YTaFe4 (P-6m2)

The starting structure is that of HfFe2 (P6_3/mmc), with Hf replaced by equal parts of Y and Ta in one ordered arrangement.

Method
VASP relaxed the cell in PBE, with PBE PAW potentials (Fe, Y_sv, Ta_pv), a 450 eV cutoff, Gaussian smearing of 0.1 eV. That geometry also served for r2SCAN (VASP).

Computing times, on virtual CPUs of a shared server
Method | k-points | One run
PBE (VASP) | 8×8×4 | 2 min on 12 CPUs
r2SCAN (VASP) | 8×8×4 | 5.5 min on 8 CPUs
One run is the wall time to compute the 12-atom cell from scratch, at fixed geometry with those k-points, plus any analysis of its bands, orbitals and charges, which differs between methods.

The density of states is a broadened average over interpolated bands, and can be 20% or more from the value at the Fermi level itself. The spins were started parallel.

Structure
The crystal is hexagonal (P-6m2). Its primitive cell in extended XYZ format, in Å:
12
Lattice="4.9819 0 0 -2.491 4.3145 0 0 0 8.1003" pbc="T T T"
Fe 0 4.29 0
Fe 2.491 2.872 4.05
Fe -1.224 2.17 0
Fe 1.25 0.721 4.05
Fe 1.224 2.17 0
Fe 3.732 0.721 4.05
Fe 2.491 1.438 6.072
Fe 2.491 1.438 2.028
Y 0 0 6.556
Y 0 0 1.545
Ta 0 2.876 5.499
Ta 0 2.876 2.601

Properties
Property | Method and value
Formation energy (eV/atom) | PBE gives −0.056
Spin moment per atom (μB) | PBE gives 1.03, r2SCAN gives 1.25
Volume per atom (Å³) | PBE gives 14.51
Density of states within 0.4 eV of E_F (states/eV per atom) | PBE gives 1.00, r2SCAN gives 0.60

It has no band gap in PBE, and the states at the Fermi level are mainly Fe d.